Relaxed structures: Hg2SiTe4

One point defect at a time was put into Hg2SiTe4: Si vacancy; Hg-on-Si antisite; Hg vacancy. The perfect cell has 35 atoms. Its lattice was held, and the atoms relaxed.

A neutral Si vacancy in Hg2SiTe4 (I-42m), 35-atom cell, relaxed in r2SCAN:
{"group": "I-4", "cell": {"a": 14.564, "c": 11.443}, "sites": [["Hg", "2c", 0, 0.5, 0.25], ["Hg", "2d", 0, 0.5, 0.75], ["Hg", "8g", 0.0854, 0.8026, 0.2317], ["Hg", "8g", 0.105, 0.8185, 0.7649], ["Si", "8g", 0.0978, 0.2961, 0.5042], ["Te", "8g", 0.045, 0.6566, 0.392], ["Te", "8g", 0.0463, 0.1415, 0.0648], ["Te", "8g", 0.0512, 0.1516, 0.6151], ["Te", "8g", 0.0589, 0.6493, 0.8938], ["Te", "8g", 0.2394, 0.2495, 0.3911]]}

A neutral Si vacancy in Hg2SiTe4 (I-42m), 35-atom cell, relaxed in PBEsol:
{"group": "I-4", "cell": {"a": 14.305, "c": 11.302}, "sites": [["Hg", "2c", 0, 0.5, 0.25], ["Hg", "2d", 0, 0.5, 0.75], ["Hg", "8g", 0.0858, 0.8044, 0.2297], ["Hg", "8g", 0.1052, 0.8138, 0.7688], ["Si", "8g", 0.0985, 0.2956, 0.5035], ["Te", "8g", 0.0474, 0.6573, 0.3915], ["Te", "8g", 0.0475, 0.1413, 0.0575], ["Te", "8g", 0.049, 0.1484, 0.6139], ["Te", "8g", 0.0521, 0.6499, 0.9027], ["Te", "8g", 0.2445, 0.2474, 0.3933]]}

A neutral Hg-on-Si antisite in Hg2SiTe4 (I-42m), 35-atom cell, relaxed in r2SCAN:
{"group": "I-4", "cell": {"a": 14.564, "c": 11.443}, "sites": [["Hg", "2a", 0, 0, 0], ["Hg", "2c", 0, 0.5, 0.25], ["Hg", "2d", 0, 0.5, 0.75], ["Hg", "8g", 0.0935, 0.7959, 0.2553], ["Hg", "8g", 0.1035, 0.8072, 0.7412], ["Si", "8g", 0.1016, 0.3041, 0.5033], ["Te", "8g", 0.0468, 0.6463, 0.4051], ["Te", "8g", 0.054, 0.1561, 0.6023], ["Te", "8g", 0.0544, 0.6529, 0.8869], ["Te", "8g", 0.0548, 0.1636, 0.1111], ["Te", "8g", 0.242, 0.7474, 0.1018]]}

A neutral Hg-on-Si antisite in Hg2SiTe4 (I-42m), 35-atom cell, relaxed in PBEsol:
{"group": "I-4", "cell": {"a": 14.305, "c": 11.302}, "sites": [["Hg", "2a", 0, 0, 0], ["Hg", "2c", 0, 0.5, 0.25], ["Hg", "2d", 0, 0.5, 0.75], ["Hg", "8g", 0.0944, 0.7969, 0.2548], ["Hg", "8g", 0.1038, 0.8044, 0.7422], ["Si", "8g", 0.101, 0.3043, 0.5021], ["Te", "8g", 0.0494, 0.6538, 0.8917], ["Te", "8g", 0.0516, 0.6455, 0.4061], ["Te", "8g", 0.0518, 0.1527, 0.5997], ["Te", "8g", 0.0564, 0.1666, 0.1084], ["Te", "8g", 0.2436, 0.752, 0.0984]]}

A neutral Hg vacancy in Hg2SiTe4 (I-42m), 35-atom cell, relaxed in r2SCAN:
{"group": "I-4", "cell": {"a": 14.564, "c": 11.443}, "sites": [["Hg", "2a", 0, 0, 0], ["Hg", "8g", 0.1005, 0.2984, 0.0003], ["Hg", "8g", 0.1048, 0.2935, 0.5132], ["Si", "2c", 0, 0.5, 0.25], ["Si", "8g", 0.103, 0.8013, 0.7435], ["Te", "8g", 0.0249, 0.1398, 0.6161], ["Te", "8g", 0.0459, 0.6436, 0.3597], ["Te", "8g", 0.0517, 0.6577, 0.85], ["Te", "8g", 0.0529, 0.1486, 0.1492], ["Te", "8g", 0.2472, 0.7498, 0.1479]]}

A neutral Hg vacancy in Hg2SiTe4 (I-42m), 35-atom cell, relaxed in PBEsol:
{"group": "I-4", "cell": {"a": 14.305, "c": 11.302}, "sites": [["Hg", "2a", 0, 0, 0], ["Hg", "8g", 0.099, 0.2977, 0.9981], ["Hg", "8g", 0.1044, 0.2944, 0.5124], ["Si", "2c", 0, 0.5, 0.25], ["Si", "8g", 0.1046, 0.8032, 0.7407], ["Te", "8g", 0.0243, 0.1348, 0.6097], ["Te", "8g", 0.0475, 0.1504, 0.1519], ["Te", "8g", 0.0478, 0.647, 0.3588], ["Te", "8g", 0.0515, 0.6552, 0.8446], ["Te", "8g", 0.2416, 0.751, 0.1497]]}
